Relaxed structures: TiNb

Films of TiNb with (110) faces were cut to different thicknesses. Each has the bulk's composition, and bare surfaces. The in-plane lattice was held at the bulk's, and all atoms relaxed.

The (110) surface of TiNb (I41/amd), 4.6 Å film, relaxed in PBEsol (VASP):
8
Lattice="5.5966 -0.0006 0 -1.8408 5.2852 0 0 0 15.2821" pbc="T T F"
Nb -0.005 0.071 6.595
Ti 1.894 2.558 6.646
Ti -0.937 2.727 6.646
Nb 0.963 5.214 6.595
Ti 3.652 1.308 8.636
Ti 2.902 3.976 8.636
Nb 0.871 1.303 8.687
Nb 0.087 3.982 8.687

The (110) surface of TiNb (I41/amd), 6.8 Å film, relaxed in PBEsol (VASP):
12
Lattice="5.5966 -0.0006 0 -1.8408 5.2852 0 0 0 17.5642" pbc="T T F"
Nb -0.017 0.084 6.606
Ti 1.89 2.55 6.584
Ti -0.932 2.735 6.584
Nb 0.975 5.201 6.606
Nb 0.939 1.321 8.782
Ti 3.737 1.321 8.782
Nb 0.019 3.964 8.782
Ti 2.817 3.963 8.782
Ti -0.012 0.093 10.98
Nb 1.895 2.558 10.958
Nb -0.937 2.727 10.958
Ti 0.969 5.192 10.98

The (110) surface of TiNb (I41/amd), 9.1 Å film, relaxed in PBEsol (VASP):
16
Lattice="5.5966 -0.0006 0 -1.8408 5.2852 0 0 0 19.8464" pbc="T T F"
Nb -0.004 0.089 6.608
Ti 1.88 2.535 6.578
Ti -0.922 2.75 6.578
Nb 0.962 5.196 6.608
Ti 3.72 1.31 8.704
Ti 2.834 3.974 8.704
Nb 0.936 1.313 8.789
Nb 0.022 3.972 8.789
Ti 2.802 0.02 11.142
Nb 1.884 2.648 11.058
Nb 4.67 2.636 11.058
Ti 3.752 5.265 11.142
Nb 3.822 1.346 13.239
Nb 2.732 3.938 13.239
Ti 1.041 1.355 13.268
Ti -0.084 3.93 13.268
